Orthorhombic Ni3Pd3Sn2 from first principles

This crystal was built from Ni3Cu3Sn2 (Pmm2; itself made from Cu3Sn by substitution) by replacing Cu by Pd.

Structure relaxed by PBEsol in the program VASP. Relaxed separately: the machine-learned potential MACE-MPA-0.

Computing times, on virtual CPUs of a shared server
Method | k-points | One run
PBEsol (VASP) | 9×7×8 | 4.2 min on 2 CPUs
r2SCAN (VASP) | 9×7×8 | 5 min on 6 CPUs
MACE-MPA-0 | n/a | under 1 s on 1 CPU
One run is the wall time to compute the 8-atom cell from scratch, at fixed geometry with those k-points, plus any analysis of its bands, orbitals and charges, which differs between methods.

The density of states is a broadened average over interpolated bands, and can be 20% or more from the value at the Fermi level itself. The properties listed below are for a state with no moment on Ni.

The crystal is orthorhombic (Pmm2). Its primitive cell in extended XYZ format, in Å:
8
Lattice="0 4.4153 0 0 0 5.5637 4.6258 0 0" pbc="T T T"
Ni 3.806 2.208 4.086
Ni 3.806 2.208 1.478
Ni 3.17 0 2.782
Pd 1.495 2.208 0
Pd 0.766 0 4.142
Pd 0.766 0 1.422
Sn 1.547 2.208 2.782
Sn 3.147 0 0

At 0 K, MACE-MPA-0 finds no imaginary vibration in a supercell of 64 atoms.

Formation energy (eV/atom): PBEsol gives −0.321, MACE-MPA-0 gives −0.285
Volume per atom (Å³): PBEsol gives 14.20, MACE-MPA-0 gives 14.83
Bulk modulus (GPa): MACE-MPA-0 gives 147
Density of states at E_F (states/eV per atom): PBEsol gives 0.55

It has no band gap in PBEsol, and the states at the Fermi level are mainly Ni d and Pd d.